Relaxed structures: As5P

In a sheet of As5P, every As atom was replaced by Si, Sb or Bi. Each began in the structure of As5P, and the atoms and the in-plane lattice relaxed within its symmetry.

A sheet of As5P, relaxed in PBEsol (VASP):
12
Lattice="13.2301 0 0 0 3.6347 0 0 0 15.57" pbc="T T F"
As 12.377 0.909 6.481
As 0.853 2.726 6.481
As 3.8 0.909 6.645
As 9.43 2.726 6.645
P 7.86 0.909 6.781
P 5.37 2.726 6.781
As 11.877 0.909 8.897
As 1.353 2.726 8.897
As 3.038 0.909 9.001
As 10.192 2.726 9.001
As 7.469 0.909 9.083
As 5.761 2.726 9.083

A sheet of Si5P, unstable to distortion according to a learned potential, relaxed in PBEsol (VASP):
12
Lattice="10.383 0 0 0 3.487 0 0 0 15.4673" pbc="T T F"
P 6.183 0.872 6.089
P 4.2 2.615 6.089
Si 2.645 0.872 6.604
Si 7.738 2.615 6.604
Si 9.496 0.872 7.034
Si 0.887 2.615 7.034
Si 6.086 0.872 8.39
Si 4.297 2.615 8.39
Si 2.588 0.872 9.007
Si 7.795 2.615 9.007
Si 9.5 0.872 9.448
Si 0.883 2.615 9.448

A sheet of Si5P, unstable to distortion according to a learned potential, relaxed in r2SCAN (VASP):
12
Lattice="10.5969 0 0 0 3.4975 0 0 0 15.4673" pbc="T T F"
P 6.348 0.874 6.226
P 4.249 2.623 6.226
Si 2.716 0.874 6.667
Si 7.881 2.623 6.667
Si 9.718 0.874 6.856
Si 0.879 2.623 6.856
Si 6.194 0.874 8.508
Si 4.403 2.623 8.508
Si 2.671 0.874 9.058
Si 7.926 2.623 9.058
Si 9.713 0.874 9.258
Si 0.884 2.623 9.258

A sheet of Sb5P, relaxed in PBEsol (VASP):
12
Lattice="13.8734 0 0 0 4.1644 0 0 0 15.938" pbc="T T F"
Sb 12.859 1.041 6.357
Sb 1.015 3.123 6.357
Sb 4.048 1.041 6.769
P 8.159 1.041 6.842
P 5.715 3.123 6.842
Sb 9.826 3.123 6.769
Sb 12.545 1.041 9.185
Sb 1.328 3.123 9.185
Sb 7.933 1.041 9.346
Sb 5.94 3.123 9.346
Sb 3.284 1.041 9.519
Sb 10.589 3.123 9.519

A sheet of Sb5P, relaxed in r2SCAN (VASP) (doubtful: it relaxed to a cell whose proportions differ from the given one's by over 8%):
12
Lattice="15.2509 0 0 0 4.082 0 0 0 15.938" pbc="T T F"
Sb 14.242 1.02 6.375
Sb 1.009 3.061 6.375
Sb 4.533 1.02 6.711
Sb 10.718 3.061 6.711
P 9.062 1.02 6.924
P 6.189 3.061 6.924
Sb 13.696 1.02 9.186
Sb 1.555 3.061 9.186
Sb 3.532 1.02 9.4
Sb 8.631 1.02 9.421
Sb 6.62 3.061 9.421
Sb 11.718 3.061 9.4

A sheet of Bi5P, relaxed in PBEsol (VASP):
12
Lattice="14.3195 0 0 0 4.3427 0 0 0 16.0893" pbc="T T F"
Bi 13.24 1.086 6.286
Bi 1.08 3.257 6.286
Bi 4.221 1.086 6.837
Bi 10.098 3.257 6.837
P 8.384 1.086 6.883
P 5.935 3.257 6.883
Bi 12.972 1.086 9.269
Bi 1.348 3.257 9.269
Bi 8.219 1.086 9.473
Bi 6.101 3.257 9.473
Bi 3.403 1.086 9.734
Bi 10.916 3.257 9.734

A sheet of Bi5P, relaxed in r2SCAN (VASP):
12
Lattice="15.2047 0 0 0 4.3271 0 0 0 16.0893" pbc="T T F"
Bi 14.13 1.082 6.341
Bi 1.075 3.245 6.341
Bi 4.529 1.082 6.75
Bi 10.675 3.245 6.75
P 8.972 1.082 6.92
P 6.233 3.245 6.92
Bi 13.721 1.082 9.326
Bi 1.483 3.245 9.326
Bi 8.669 1.082 9.52
Bi 6.536 3.245 9.52
Bi 3.574 1.082 9.625
Bi 11.631 3.245 9.625

A sheet of Si5P, held on the lattice of As5P, relaxed in PBEsol (VASP):
12
Lattice="13.1388 0 0 0 3.6444 0 0 0 15.57" pbc="T T F"
P 9.371 0.911 6.1
P 3.768 2.733 6.1
Si 7.196 0.911 6.469
Si 5.942 2.733 6.469
Si 2.838 0.911 7.214
Si 10.301 2.733 7.214
Si 12.169 0.911 7.618
Si 0.97 2.733 7.618
Si 2.407 0.911 9.475
Si 10.731 2.733 9.475
Si 12.159 0.911 10.012
Si 0.98 2.733 10.012

A sheet of Si5P, held on the lattice of As5P, relaxed in r2SCAN (VASP) (doubtful: it relaxed to a cell whose proportions differ from the given one's by over 8%):
12
Lattice="14.3857 0 0 0 3.5705 0 0 0 15.57" pbc="T T F"
P 10.037 0.893 6.314
P 4.348 2.678 6.314
Si 7.84 0.893 6.73
Si 6.545 2.678 6.73
Si 3.218 0.893 7.23
Si 11.168 2.678 7.23
Si 13.254 0.893 7.422
Si 1.131 2.678 7.422
Si 2.437 0.893 9.376
Si 11.949 2.678 9.376
Si 13.39 0.893 9.816
Si 0.996 2.678 9.816
